Relaxed structures: UBiTe

Films of UBiTe were cut with (001), (100) or (101) faces. Each has the bulk's composition, and bare surfaces. The in-plane lattice was held at the bulk's, and all atoms relaxed.

UBiTe (P4/nmm), spin-polarized, relaxed in PBEsol:
{"group": "P4/nmm", "origin": 2, "cell": {"a": 4.349, "c": 8.917}, "sites": [["Bi", "2a", 0.25, 0.75, 0], ["Te", "2c", 0.25, 0.25, 0.3627], ["U", "2c", 0.25, 0.25, 0.7145]]}

The (001) surface of UBiTe (P4/nmm), 8.9 Å film, spin-polarized, relaxed in PBEsol:
6
Lattice="4.3492 0 0 0 4.3492 0 0 0 19.4684" pbc="T T F"
Te 2.175 0 6.395
U 0 2.175 7.25
Bi 0 0 9.734
Bi 2.175 2.175 9.734
U 2.175 0 12.219
Te 0 2.175 13.073

The (100) surface of UBiTe (P4/nmm), 10.9 Å film, spin-polarized, relaxed in PBEsol:
15
Lattice="4.3492 0 0 0 8.917 0 0 0 21.6978" pbc="T T F"
Bi 2.175 8.694 6.243
Te 0 3.312 6.526
U 0 6.305 6.904
Bi 0 0.071 8.531
U 2.175 2.585 8.603
Te 2.175 5.686 8.861
Bi 2.175 0.078 10.849
Te 0 3.257 10.849
U 0 6.467 10.849
Te 2.175 5.686 12.837
U 2.175 2.585 13.095
Bi 0 0.071 13.166
U 0 6.305 14.794
Te 0 3.312 15.172
Bi 2.175 8.694 15.454

The (101) surface of UBiTe (P4/nmm), 7.8 Å film, spin-polarized, relaxed in PBEsol:
12
Lattice="9.9211 0 0 0 4.3492 0 0 0 19.9363" pbc="T T F"
Te 2.999 2.175 6.579
Bi 8.855 2.175 6.784
U 1.351 0 8.056
U 5.606 2.175 8.174
Bi 8.026 0 8.797
Te 4.098 0 9.683
Te 1.057 2.175 10.253
Bi 7.049 2.175 11.139
U 9.47 0 11.762
U 3.804 2.175 11.88
Bi 6.221 0 13.152
Te 2.156 0 13.358
